La3YAl4O12 (Im-3m)

This crystal was modelled from LaAlO3 (Pm-3m) by replacing 25% of the La by Y in an ordered pattern.

Method
Structure relaxed by PBEsol in the program Quantum ESPRESSO. Relaxed separately: the machine-learned potential MACE-MPA-0+D3(BJ).

Computing times, on virtual CPUs of a shared server
Method | k-points | One run
PBEsol (Quantum ESPRESSO) | 4×4×4 | 2.6 min on 2 CPUs
MACE-MPA-0+D3(BJ) | n/a | under 1 s on 1 CPU
One run is the wall time to compute the 20-atom cell from scratch, at fixed geometry with those k-points, plus any analysis of its bands, orbitals and charges, which differs between methods.

A machine-learned potential finds that this structure, once disturbed, distorts and gains at least 16 meV per atom.

Structure
data_La3YAl4O12
_symmetry_space_group_name_H-M 'Im-3m'
_symmetry_Int_Tables_number 229
_cell_length_a 7.504
_cell_length_b 7.504
_cell_length_c 7.504
_cell_angle_alpha 90
_cell_angle_beta 90
_cell_angle_gamma 90
loop_
_atom_site_label
_atom_site_fract_x
_atom_site_fract_y
_atom_site_fract_z
O1 0 0.2477 0.2477
Al1 0.25 0.25 0.25
Y1 0 0 0
La1 0 0 0.5

Al has 6 O at 1.88 Å.

Properties
Band gap (eV): PBEsol gives 3.26
Formation energy (eV/atom): PBEsol gives −3.383, MACE-MPA-0+D3(BJ) gives −3.546
Volume per atom (Å³): PBEsol gives 10.56, MACE-MPA-0+D3(BJ) gives 10.68
Harmonic-mean electron mass (m_e): PBEsol gives 0.501

In PBEsol the gap is indirect; the valence edge is mainly O p; the conduction edge is mainly La d and Y d.

Stability
At 0 K, MACE-MPA-0+D3(BJ) finds it unstable, with imaginary vibration at the zone centre (down to 147i cm⁻¹).